Relaxed structures: Zn2SeTe

Superlattices of Zn2SeTe and Zn2SeS were built with (001) interfaces. Each has n planes of Te and then n of S, and n was varied. Indices refer to the conventional cell of the ordered crystal (Pmn21). Each stands free: its atoms and lattice relaxed, so the two kinds of layer share one in-plane lattice. The two pure crystals are given unstrained, in the same structure.

Zn4Se2TeS (Pm), 2 + 2 superlattice, relaxed in PBEsol (GPAW):
{"group": "Pm", "cell": {"a": 6.926, "b": 4.008, "c": 13.151, "beta": 90.03}, "sites": [["S", "1a", 0.0848, 0, 0.553], ["S", "1b", 0.915, 0.5, 0.3214], ["Se", "1a", 0.4166, 0, 0.8097], ["Se", "1a", 0.4199, 0, 0.3149], ["Se", "1b", 0.5802, 0.5, 0.067], ["Se", "1b", 0.5815, 0.5, 0.5585], ["Te", "1a", 0.0833, 0, 0.0729], ["Te", "1b", 0.9195, 0.5, 0.8055], ["Zn", "1a", 0.0731, 0, 0.2695], ["Zn", "1a", 0.0987, 0, 0.7304], ["Zn", "1a", 0.4103, 0, 0.4997], ["Zn", "1a", 0.4265, 0, 0.9975], ["Zn", "1b", 0.5701, 0.5, 0.743], ["Zn", "1b", 0.5944, 0.5, 0.2561], ["Zn", "1b", 0.9033, 0.5, 0.001], ["Zn", "1b", 0.9229, 0.5, 0.5]]}
